Monoclinic ThPbS3 from first principles

ThPbS3 was derived from ThSnTe3 (P21/m) by replacing Te by S, then replacing Sn by Pb.

VASP relaxed the cell in HSE06, with PBE PAW potentials (S, Pb_d, Th), a 450 eV cutoff, Gaussian smearing of 0.02 eV, 25% exact exchange screened at 0.2 1/Å, and energies, forces and stresses corrected to twice the k-points along each axis by r2SCAN's change. A copy was also relaxed with r2SCAN (VASP) and the machine-learned potential MACE-MPA-0+D3(BJ).

Computing times, on virtual CPUs of a shared Intel Xeon server
Method | k-points | One run
HSE06 (VASP) | 2×4×2 | 8.8 min on 16 CPUs
r2SCAN (VASP) | 4×6×3 | 9.5 min on 2 CPUs
TASK (VASP) | 4×6×3 | 9.9 min on 1 CPU
DD-r2SCANH (VASP) | 2×4×2 | 5.1 min on 16 CPUs
MACE-MPA-0+D3(BJ) | n/a | under 1 s on 1 CPU
One run is the wall time to compute the 10-atom cell from scratch, at fixed geometry with those k-points, plus any analysis of its bands, orbitals and charges, which differs between methods. One run of DD-r2SCANH (VASP) leaves out the run for its permittivity. Semilocal runs correct the energies, forces and stresses of HSE06 (VASP) for a coarse k-mesh, and a single run's time leaves them out.

Spin-orbit coupling is left out of the properties listed below, though the crystal holds Pb and Th. The formation energy's elemental references include the S8 molecule. The HSE06 k-mesh is coarse, which can put its gap about 0.05 eV off.

{"space_group": "P21/m (No. 11)", "abc_angstrom": [8.115, 4.006, 8.574], "angles": [90, 113.33, 90], "sites": [["Pb", "2e", 0.4519, 0.25, 0.7025], ["S", "2e", 0.8399, 0.25, 0.381], ["S", "2e", 0.8333, 0.25, 0.0095], ["S", "2e", 0.3046, 0.25, 0.3563], ["Th", "2e", 0.0178, 0.75, 0.2448]]}

Band gap (eV): HSE06 gives 1.81, r2SCAN gives 1.45
Formation energy (eV/atom): HSE06 gives −1.513, r2SCAN gives −1.620, MACE-MPA-0+D3(BJ) gives −1.505
Volume per atom (Å³): HSE06 gives 25.59, r2SCAN gives 25.82, MACE-MPA-0+D3(BJ) gives 24.82
Bulk modulus (GPa): MACE-MPA-0+D3(BJ) gives 63
Harmonic-mean electron mass (m_e): r2SCAN gives 1.190

In HSE06 the gap is direct; the valence edge is mainly S p; the conduction edge is mainly Th d.

At 0 K, MACE-MPA-0+D3(BJ) finds no imaginary vibration in a supercell of 20 atoms.